Relaxed structures: ZrTi2VSi4

Hydrostatic pressure was applied to ZrTi2VSi4. The atoms and the lattice relaxed at each pressure.

ZrTi2VSi4 (Pmmm), unstable to distortion according to a learned potential, relaxed in LDA:
{"group": "Pmmm", "cell": {"a": 3.548, "b": 4.262, "c": 7.537}, "sites": [["Si", "2q", 0, 0, 0.2626], ["Si", "2t", 0.5, 0.5, 0.2656], ["Ti", "1b", 0.5, 0, 0], ["Ti", "1g", 0, 0.5, 0.5], ["V", "1d", 0.5, 0, 0.5], ["Zr", "1e", 0, 0.5, 0]]}

ZrTi2VSi4 (Pmmm), unstable to distortion according to a learned potential, relaxed in r2SCAN+D3(BJ)-ATM:
{"group": "Pmmm", "cell": {"a": 3.595, "b": 4.316, "c": 7.572}, "sites": [["Si", "2q", 0, 0, 0.2627], ["Si", "2t", 0.5, 0.5, 0.2653], ["Ti", "1b", 0.5, 0, 0], ["Ti", "1g", 0, 0.5, 0.5], ["V", "1d", 0.5, 0, 0.5], ["Zr", "1e", 0, 0.5, 0]]}

ZrTi2VSi4 (Pmmm), at 3 GPa, relaxed in r2SCAN:
{"group": "Pmmm", "cell": {"a": 3.586, "b": 4.293, "c": 7.569}, "sites": [["Si", "2q", 0, 0, 0.2626], ["Si", "2t", 0.5, 0.5, 0.2651], ["Ti", "1b", 0.5, 0, 0], ["Ti", "1g", 0, 0.5, 0.5], ["V", "1d", 0.5, 0, 0.5], ["Zr", "1e", 0, 0.5, 0]]}

ZrTi2VSi4 (Pmmm), at 3 GPa, relaxed in LDA:
{"group": "Pmmm", "cell": {"a": 3.526, "b": 4.218, "c": 7.514}, "sites": [["Si", "2q", 0, 0, 0.2625], ["Si", "2t", 0.5, 0.5, 0.2655], ["Ti", "1b", 0.5, 0, 0], ["Ti", "1g", 0, 0.5, 0.5], ["V", "1d", 0.5, 0, 0.5], ["Zr", "1e", 0, 0.5, 0]]}

ZrTi2VSi4 (Pmmm), at 3 GPa, relaxed in r2SCAN+D3(BJ)-ATM:
{"group": "Pmmm", "cell": {"a": 3.573, "b": 4.265, "c": 7.551}, "sites": [["Si", "2q", 0, 0, 0.2626], ["Si", "2t", 0.5, 0.5, 0.2651], ["Ti", "1b", 0.5, 0, 0], ["Ti", "1g", 0, 0.5, 0.5], ["V", "1d", 0.5, 0, 0.5], ["Zr", "1e", 0, 0.5, 0]]}

ZrTi2VSi4 (Pmmm), at 6 GPa, relaxed in r2SCAN:
{"group": "Pmmm", "cell": {"a": 3.565, "b": 4.245, "c": 7.55}, "sites": [["Si", "2q", 0, 0, 0.2625], ["Si", "2t", 0.5, 0.5, 0.265], ["Ti", "1b", 0.5, 0, 0], ["Ti", "1g", 0, 0.5, 0.5], ["V", "1d", 0.5, 0, 0.5], ["Zr", "1e", 0, 0.5, 0]]}

ZrTi2VSi4 (Pmmm), at 6 GPa, relaxed in LDA:
{"group": "Pmmm", "cell": {"a": 3.507, "b": 4.18, "c": 7.491}, "sites": [["Si", "2q", 0, 0, 0.2624], ["Si", "2t", 0.5, 0.5, 0.2654], ["Ti", "1b", 0.5, 0, 0], ["Ti", "1g", 0, 0.5, 0.5], ["V", "1d", 0.5, 0, 0.5], ["Zr", "1e", 0, 0.5, 0]]}

ZrTi2VSi4 (Pmmm), at 6 GPa, relaxed in r2SCAN+D3(BJ)-ATM:
{"group": "Pmmm", "cell": {"a": 3.552, "b": 4.217, "c": 7.535}, "sites": [["Si", "2q", 0, 0, 0.2625], ["Si", "2t", 0.5, 0.5, 0.265], ["Ti", "1b", 0.5, 0, 0], ["Ti", "1g", 0, 0.5, 0.5], ["V", "1d", 0.5, 0, 0.5], ["Zr", "1e", 0, 0.5, 0]]}

ZrTi2VSi4 (Pmmm), at 12 GPa, relaxed in r2SCAN:
{"group": "Pmmm", "cell": {"a": 3.532, "b": 4.157, "c": 7.511}, "sites": [["Si", "2q", 0, 0, 0.2623], ["Si", "2t", 0.5, 0.5, 0.2648], ["Ti", "1b", 0.5, 0, 0], ["Ti", "1g", 0, 0.5, 0.5], ["V", "1d", 0.5, 0, 0.5], ["Zr", "1e", 0, 0.5, 0]]}

ZrTi2VSi4 (Pmmm), at 12 GPa, relaxed in LDA:
{"group": "Pmmm", "cell": {"a": 3.474, "b": 4.106, "c": 7.448}, "sites": [["Si", "2q", 0, 0, 0.2621], ["Si", "2t", 0.5, 0.5, 0.2652], ["Ti", "1b", 0.5, 0, 0], ["Ti", "1g", 0, 0.5, 0.5], ["V", "1d", 0.5, 0, 0.5], ["Zr", "1e", 0, 0.5, 0]]}

ZrTi2VSi4 (Pmmm), at 12 GPa, relaxed in r2SCAN+D3(BJ)-ATM:
{"group": "Pmmm", "cell": {"a": 3.522, "b": 4.124, "c": 7.503}, "sites": [["Si", "2q", 0, 0, 0.2623], ["Si", "2t", 0.5, 0.5, 0.2647], ["Ti", "1b", 0.5, 0, 0], ["Ti", "1g", 0, 0.5, 0.5], ["V", "1d", 0.5, 0, 0.5], ["Zr", "1e", 0, 0.5, 0]]}
